Computed properties of Mg3Sb2O8 (R-3m)

Mg3Sb2O8 was derived from Mg3V2O8 (R-3m) by replacing V by Sb.

r2SCAN: meta-GGA DFT (our DFT code), gave the structure
HSE06: hybrid DFT (VASP), at the r2SCAN geometry
PBEsol: plane-wave DFT (our DFT code), relaxed for itself
PET-OMAD-S+D3(BJ): machine-learned potential, relaxed for itself

Computing times, on virtual CPUs of a shared AMD EPYC server
Method | k-points | One run
r2SCAN (our DFT code) | 5×5×5 | 41 s on 1 CPU
PBEsol (our DFT code) | 5×5×5 | 22 s on 1 CPU
r2SCAN+rVV10 (our DFT code) | 5×5×5 | 14 s on 1 CPU
TASK (VASP) | 5×5×5 | not given
revM11 (VASP) | 3×3×3 | not given
HSE06 (VASP) | 3×3×3 | not given
HSE06+BSE (VASP) | 5×5×5 | not given
PET-OMAD-S+D3(BJ) | n/a | under 1 s on 1 CPU
One run is the wall time to compute the 13-atom cell from scratch, at fixed geometry with those k-points, plus any analysis of its bands, orbitals and charges, which differs between methods. The time of a method with +BSE in its name includes its semilocal bands and screening, but not the run whose gap it borrows.

Spin-orbit coupling is left out of the properties listed below, though the crystal holds Sb.

Property | Method and value
Band gap (eV) | r2SCAN gives 2.12, HSE06 gives 3.22, PBEsol gives 1.40
Formation energy (eV/atom) | r2SCAN gives −2.096, PBEsol gives −1.942
Volume per atom (Å³) | r2SCAN gives 11.93, PBEsol gives 11.97, PET-OMAD-S+D3(BJ) gives 11.69
Mean static permittivity | r2SCAN gives 9.9, PBEsol gives 11.2
Bulk modulus (GPa) | PBEsol gives 115, PET-OMAD-S+D3(BJ) gives 127
Harmonic-mean electron mass (m_e) | r2SCAN gives 0.331, PBEsol gives 0.280

In r2SCAN the gap is direct; the valence edge is mainly O p; the conduction edge is mainly Sb s, O p, Mg s and O s. revM11 typically makes a semiconductor's gap 4.3 eV too wide. The hybrid revM11 in the program VASP disagrees on the band gap, giving 9.10 eV. Excitons were added by the Bethe-Salpeter equation (HSE06+BSE, in VASP), on r2SCAN bands moved rigidly to the gap of HSE06. In tests, such excitons' binding energies lay 10 to 90% above those of published calculations. The ions are held still. In a polar crystal their screening weakens the real binding, at times severalfold if it is well under 1 eV. In HSE06+BSE, the lowest direct exciton's binding energy is 0.69 eV. The binding energy counts from the smallest direct gap, and that exciton is dark or weak.

At 0 K, r2SCAN finds no imaginary vibration at the zone centre.

The crystal is trigonal, R-3m (No. 166, hexagonal axes), with a = 6.138 Å, c = 14.259 Å. Its sites are O 6c (0, 0, 0.2458), 18h (0.1660, 0.3321, 0.0887); Mg 9d (0, 1/2, 1/2); Sb 6c (0, 0, 0.3803). Mg has 6 O at 2.09 to 2.10 Å; Sb has 4 O at 1.88 to 1.92 Å.